Relaxed structures: NiBi2

Films of NiBi2 with (110) faces were cut to different thicknesses. Each has the bulk's composition, and bare surfaces. The in-plane lattice was held at the bulk's, and all atoms relaxed.

The (110) surface of NiBi2 (Pa-3), 4.6 Å film, relaxed in r2SCAN:
12
Lattice="6.5378 0 0 0 9.2459 0 0 0 17.3549" pbc="T T F"
Bi 1.693 8.283 7.02
Bi 5.732 6.206 7.079
Bi 2.453 5.028 7.26
Bi 0.289 1.83 8.131
Ni 5.836 8.592 8.304
Ni 3.612 7.159 8.567
Ni 0.343 4.399 8.788
Ni 2.567 2.965 9.05
Bi 3.558 0.482 9.224
Bi 5.721 6.529 10.095
Bi 4.962 3.274 10.335
Bi 2.463 5.351 10.276

The (110) surface of NiBi2 (Pa-3), 4.6 Å film, relaxed in PBEsol:
12
Lattice="6.4764 0 0 0 9.1591 0 0 0 17.3549" pbc="T T F"
Bi 1.66 8.189 7.025
Bi 5.667 6.107 7.084
Bi 2.442 4.976 7.26
Bi 0.303 1.788 8.167
Ni 5.777 8.497 8.302
Ni 3.58 7.105 8.557
Ni 0.342 4.344 8.798
Ni 2.539 2.952 9.053
Bi 3.541 0.502 9.188
Bi 5.68 6.472 10.095
Bi 4.898 3.259 10.33
Bi 2.429 5.342 10.271

The (110) surface of NiBi2 (Pa-3), 6.9 Å film, relaxed in r2SCAN:
18
Lattice="6.5378 0 0 0 9.2459 0 0 0 19.6441" pbc="T T F"
Bi 1.718 0 7.429
Bi 4.82 0 7.429
Bi 1.718 4.623 7.429
Bi 4.82 4.623 7.429
Ni 3.269 2.311 7.865
Ni 3.269 6.934 7.865
Ni 0 0 9.822
Bi 1.566 2.311 9.822
Bi 4.971 2.311 9.822
Ni 0 4.623 9.822
Bi 1.566 6.934 9.822
Bi 4.971 6.934 9.822
Ni 3.269 2.311 11.779
Ni 3.269 6.934 11.779
Bi 1.718 0 12.215
Bi 4.82 0 12.215
Bi 1.718 4.623 12.215
Bi 4.82 4.623 12.215

The (110) surface of NiBi2 (Pa-3), 6.9 Å film, relaxed in PBEsol:
18
Lattice="6.4764 0 0 0 9.1591 0 0 0 19.6441" pbc="T T F"
Bi 1.684 0 7.444
Bi 4.792 0 7.444
Bi 1.684 4.58 7.444
Bi 4.792 4.58 7.444
Ni 3.238 2.29 7.849
Ni 3.238 6.869 7.849
Ni 0 0 9.822
Bi 1.559 2.29 9.822
Bi 4.917 2.29 9.822
Ni 0 4.58 9.822
Bi 1.559 6.869 9.822
Bi 4.917 6.869 9.822
Ni 3.238 2.29 11.795
Ni 3.238 6.869 11.795
Bi 1.685 0 12.2
Bi 4.792 0 12.2
Bi 1.685 4.58 12.2
Bi 4.792 4.58 12.2

The (110) surface of NiBi2 (Pa-3), 9.2 Å film, relaxed in r2SCAN:
24
Lattice="6.5378 0 0 0 9.2459 0 0 0 21.9333" pbc="T T F"
Bi 3.232 3.436 6.932
Bi 6.114 4.744 7.005
Bi 1.151 8.417 7.689
Bi 4.443 8.226 7.923
Ni 2.89 1.208 8.487
Bi 0.418 2.183 8.601
Ni 4.142 5.413 8.601
Ni 6.287 4.535 9.698
Bi 1.909 6.118 9.664
Ni 6.048 9.183 9.817
Bi 4.024 3.129 9.959
Bi 5.108 6.798 10.746
Bi 1.839 0.137 11.188
Bi 0.755 3.805 11.974
Ni 2.779 6.997 12.116
Ni 3.018 2.399 12.235
Bi 5.178 0.816 12.269
Ni 0.873 1.522 13.333
Bi 3.687 4.752 13.332
Ni 6.158 5.727 13.447
Bi 1.174 7.954 14.01
Bi 4.42 7.764 14.244
Bi 2.845 2.191 14.929
Bi 6.5 3.498 15.001

The (110) surface of NiBi2 (Pa-3), 9.2 Å film, relaxed in PBEsol:
24
Lattice="6.4764 0 0 0 9.1591 0 0 0 21.9333" pbc="T T F"
Bi 2.949 3.559 7.118
Bi 6.305 5.104 7.125
Bi 1.117 8.255 7.678
Bi 4.364 8.194 8.006
Bi 0.193 2.131 8.397
Ni 2.751 1.268 8.541
Ni 4.162 5.429 8.626
Ni 6.27 4.485 9.684
Bi 1.953 6.112 9.778
Ni 6.109 8.969 9.816
Bi 3.985 3.196 10.029
Bi 5.176 6.666 10.884
Bi 1.938 0.204 11.049
Bi 0.747 3.674 11.904
Ni 2.871 7.06 12.118
Bi 5.192 0.757 12.156
Ni 3.032 2.384 12.249
Ni 0.924 1.441 13.307
Ni 5.99 5.602 13.392
Bi 3.431 4.739 13.536
Bi 1.126 7.834 13.927
Bi 4.355 7.773 14.256
Bi 3.067 1.766 14.808
Bi 6.187 3.311 14.816
